Computed properties of Sn3Al (P-6m2)

This crystal was built from In3Al (P-6m2; itself made from In by substitution) by replacing In by Sn.

Quantum ESPRESSO relaxed the cell in PBE, with GBRV 1.5 ultrasoft PBE pseudopotentials, cutoffs of 60 Ry for the orbitals and 480 Ry for the density, and Gaussian smearing of 0.1 eV. A copy was also relaxed with the machine-learned potential SevenNet-l3i5.

Computing times, on virtual CPUs of a shared server
Method | k-points | One run
PBE (Quantum ESPRESSO) | 12×12×4 | 2.4 min on 2 CPUs
SevenNet-l3i5 | n/a | under 1 s on 1 CPU
One run is the wall time to compute the 4-atom cell from scratch, at fixed geometry with those k-points, plus any analysis of its bands, orbitals and charges, which differs between methods.

A machine-learned potential finds that this structure, once disturbed, distorts and gains at least 56 meV per atom. The density of states is a broadened average over interpolated bands, and can be 20% or more from the value at the Fermi level itself. The Fermi velocity is from interpolated bands, which at times puts it 10 to 20% too low.

Property | Method and value
Formation energy (eV/atom) | PBE gives 0.141, SevenNet-l3i5 gives 0.129
Volume per atom (Å³) | PBE gives 25.35, SevenNet-l3i5 gives 25.21
Density of states at E_F (states/eV per atom) | PBE gives 0.55
Mean Fermi velocity (10⁵ m/s) | PBE gives 10.4

It has no band gap in PBE, and the states at the Fermi level are mainly Sn p.

At 0 K, SevenNet-l3i5 finds a vibration that is very soft or unstable. In PBE it is unstable against its elements.

The crystal is hexagonal (P-6m2). Its primitive cell in extended XYZ format, in Å:
4
Lattice="3.3775 0 0 -1.6888 2.925 0 0 0 10.2634" pbc="T T T"
Al 1.689 0.975 5.132
Sn 0 1.95 7.461
Sn 1.689 0.975 0
Sn 0 1.95 2.803